Computed properties of Sr2Cd2As3 (C2/m)

This crystal was derived from Sr2Zn2As3 (C2/m) by replacing Zn by Cd.

Method
Structure relaxed by r2SCAN in the program VASP. Relaxed separately: PBEsol (VASP) and the machine-learned potential SevenNet-l3i5.

Computing times, on virtual CPUs of a shared Intel Xeon server
Method | k-points | One run
r2SCAN (VASP) | 7×7×7 | 8.8 min on 16 CPUs
PBEsol (VASP) | 7×7×7 | 2.9 min on 16 CPUs
SevenNet-l3i5 | n/a | under 1 s on 1 CPU
One run is the wall time to compute the 14-atom cell from scratch, at fixed geometry with those k-points, plus any analysis of its bands, orbitals and charges, which differs between methods.

Properties
Band gap (eV): r2SCAN gives 0.46, PBEsol gives 0.11
Formation energy (eV/atom): r2SCAN gives −0.930, PBEsol gives −0.757, SevenNet-l3i5 gives −0.774
Volume per atom (Å³): r2SCAN gives 26.55, PBEsol gives 25.65, SevenNet-l3i5 gives 27.08
Bulk modulus (GPa): SevenNet-l3i5 gives 42
Harmonic-mean electron mass (m_e): r2SCAN gives 0.175
Harmonic-mean hole mass (m_e): r2SCAN gives 0.30

In r2SCAN the gap is indirect; the valence edge is mainly As p; the conduction edge is mainly As s, Cd s and As p.

Stability
At 0 K, SevenNet-l3i5 finds no imaginary vibration in a supercell of 28 atoms.

Structure
The crystal is monoclinic (C2/m). Its primitive cell in fractional coordinates:
a, b, c = 4.477, 8.596, 10.294 Å; α, β, γ = 81.71°, 102.56°, 105.09°
Cd 0.9091 0.9751 0.8431
Cd 0.0909 0.0249 0.1569
Cd 0.5443 0.275 0.8135
Cd 0.4557 0.725 0.1865
As 0.8763 0.7207 0.0319
As 0.1237 0.2793 0.9681
As 0.658 0.0047 0.3114
As 0.342 0.9953 0.6886
As 0.5784 0.539 0.6178
As 0.4216 0.461 0.3822
Sr 0.892 0.2386 0.5455
Sr 0.108 0.7614 0.4545
Sr 0.7682 0.3673 0.1691
Sr 0.2318 0.6327 0.8309